Relaxed structures: TaCl4

One point defect at a time was put into TaCl4: Cl vacancy (site 3 of 3); Ta interstitial. The perfect cell has 40 atoms. Its lattice was held, and the atoms relaxed.

A neutral Cl vacancy (site 3 of 3) in TaCl4 (C2/m), 40-atom cell, spin-polarized, relaxed in r2SCAN+D3(BJ):
39
Lattice="-5.3977 6.7602 6.1569 5.3977 6.7602 -6.1569 -6.4313 6.7602 -6.1002" pbc="T T T"
Cl -2.354 11.868 -10.373
Cl -2.374 15.167 -10.385
Cl 0.788 11.742 -7.971
Cl -2.106 10.134 -7.17
Cl -1.884 13.551 -7.034
Ta -0.567 8.657 -6.058
Ta -0.54 11.65 -6.092
Ta -6.427 12.047 -6.094
Ta -6.428 14.999 -6.099
Cl 0.707 6.634 -5.091
Cl -5.082 10.137 -5.138
Cl -5.074 16.91 -5.148
Cl -4.877 6.756 -4.989
Cl 1.005 10.128 -4.985
Cl -4.852 13.528 -5.003
Cl -1.889 8.445 -4.187
Cl -1.849 11.796 -4.204
Cl -7.753 11.882 -4.218
Cl -7.734 15.175 -4.209
Cl -4.432 11.724 -2.072
Cl 1.326 5.103 -1.872
Cl -4.562 8.426 -1.907
Cl 1.326 8.412 -1.878
Cl -4.659 15.159 -1.772
Cl -7.457 10.186 -1.19
Cl -1.564 6.758 -1.1
Cl -1.574 13.528 -1.108
Cl -1.353 10.136 -0.958
Cl -1.362 3.39 -0.948
Cl -7.303 13.394 -0.785
Ta -5.717 11.537 -0.256
Ta -0.006 1.48 0.002
Ta -5.878 8.765 -0.026
Ta -0.009 12.047 -0.002
Cl -4.602 6.799 1.014
Cl -4.259 10.187 1.077
Cl -7.234 8.815 1.888
Cl -4.088 5.115 4.274
Cl -4.083 8.416 4.28

A neutral Cl vacancy (site 3 of 3) in TaCl4 (C2/m), 40-atom cell, spin-polarized, relaxed in rVV10:
39
Lattice="-5.3911 6.8445 6.1424 5.3911 6.8445 -6.1424 -6.3497 6.8445 -6.0212" pbc="T T T"
Cl -2.292 12.019 -10.252
Cl -2.307 15.356 -10.263
Cl 0.845 11.898 -7.955
Cl -2.086 10.262 -7.145
Cl -1.869 13.719 -7.003
Ta -0.495 11.794 -6.055
Ta -0.526 8.768 -6.015
Ta -6.346 12.195 -6.018
Ta -6.348 15.189 -6.019
Cl -4.974 10.265 -5.051
Cl -4.972 17.122 -5.053
Cl 0.755 6.707 -5.03
Cl -4.77 6.839 -4.896
Cl 1.076 10.254 -4.938
Cl -4.745 13.698 -4.916
Cl -1.858 8.56 -4.123
Cl -1.81 11.947 -4.14
Cl -7.683 12.033 -4.115
Cl -7.666 15.361 -4.104
Cl -4.378 11.871 -2.063
Cl 1.34 5.168 -1.898
Cl -4.519 8.542 -1.888
Cl 1.339 8.52 -1.9
Cl -4.604 15.342 -1.769
Cl -1.587 6.842 -1.116
Cl -7.441 10.319 -1.137
Cl -1.598 13.699 -1.117
Cl -1.384 3.432 -0.961
Cl -1.378 10.263 -0.966
Cl -7.28 13.55 -0.753
Ta -5.668 11.695 -0.232
Ta -0.005 1.502 0.004
Ta -5.844 8.847 0.02
Ta -0.01 12.196 0.002
Cl -4.529 6.886 1.056
Cl -4.22 10.32 1.135
Cl -7.208 8.899 1.952
Cl -4.076 5.178 4.235
Cl -4.062 8.518 4.242

A neutral Ta interstitial in TaCl4 (C2/m), 40-atom cell, spin-polarized, relaxed in r2SCAN+D3(BJ):
41
Lattice="-5.3977 6.7602 6.1569 5.3977 6.7602 -6.1569 -6.4313 6.7602 -6.1002" pbc="T T T"
Cl -2.419 11.832 -10.243
Cl -2.419 15.209 -10.243
Ta -0.83 13.52 -9.693
Cl 0.6 11.85 -8.393
Cl -2.092 10.074 -7.269
Cl -1.952 13.52 -7.294
Ta -0.446 8.685 -6.175
Ta -0.543 11.558 -6.189
Ta -6.423 12.033 -6.088
Ta -6.423 15.007 -6.088
Ta -6.301 8.19 -6.007
Ta -6.301 18.851 -6.007
Cl -4.477 6.76 -5.203
Cl 0.931 6.76 -5.224
Cl -5.038 10.167 -5.093
Cl 1.132 10.23 -5.143
Cl -5.038 16.874 -5.093
Cl -4.862 13.52 -4.987
Cl -1.85 11.844 -4.366
Cl -1.85 15.197 -4.366
Cl -1.691 4.999 -4.234
Cl -1.691 8.521 -4.234
Cl -7.737 11.887 -4.196
Cl -7.737 15.153 -4.196
Cl -4.797 8.431 -2.236
Cl 1.338 5.104 -1.864
Cl 1.338 8.416 -1.864
Cl -4.495 11.737 -1.895
Cl -4.495 15.304 -1.895
Cl -1.55 6.76 -1.108
Cl -7.49 10.207 -1.112
Cl -7.158 13.52 -0.965
Cl -1.503 13.52 -0.954
Cl -1.306 3.351 -0.89
Cl -1.306 10.17 -0.89
Ta -5.941 8.722 -0.033
Ta -5.843 11.595 -0.018
Cl -4.528 6.76 0.7
Cl -4.266 10.051 1.014
Cl -4.027 5.108 4.274
Cl -4.027 8.412 4.274

A neutral Ta interstitial in TaCl4 (C2/m), 40-atom cell, spin-polarized, relaxed in rVV10:
41
Lattice="-5.3911 6.8445 6.1424 5.3911 6.8445 -6.1424 -6.3497 6.8445 -6.0212" pbc="T T T"
Cl -2.373 11.977 -10.168
Cl -2.373 15.401 -10.168
Ta -0.765 13.689 -9.608
Cl 0.685 11.994 -8.308
Cl -2.069 10.214 -7.212
Cl -1.928 13.689 -7.201
Ta -0.405 8.784 -6.117
Ta -0.504 11.706 -6.095
Ta -6.227 8.3 -5.972
Ta -6.227 19.078 -5.972
Cl -4.378 6.844 -5.156
Cl 0.991 6.844 -5.155
Cl 1.191 10.346 -5.057
Cl -4.94 10.286 -5.033
Cl -4.94 17.092 -5.033
Cl -4.758 13.689 -4.915
Cl -1.676 5.071 -4.162
Cl -1.676 8.618 -4.162
Cl -1.823 11.976 -4.245
Cl -1.823 15.401 -4.245
Cl -7.66 12.034 -4.106
Cl -7.66 15.344 -4.106
Cl -4.706 8.539 -2.166
Cl 1.346 5.172 -1.908
Cl 1.346 8.517 -1.908
Cl -4.44 11.88 -1.877
Cl -4.44 15.498 -1.877
Cl -1.583 6.844 -1.13
Cl -7.46 10.319 -1.07
Cl -7.127 13.689 -0.951
Cl -1.531 13.689 -1.008
Cl -1.335 3.398 -0.93
Cl -1.335 10.291 -0.93
Ta 0.004 5.336 -0.007
Ta 0.004 8.353 -0.007
Ta -5.895 8.827 0.048
Ta -5.796 11.749 0.025
Cl -4.467 6.844 0.798
Cl -4.2 10.187 1.085
Cl -4.01 5.171 4.195
Cl -4.01 8.518 4.195
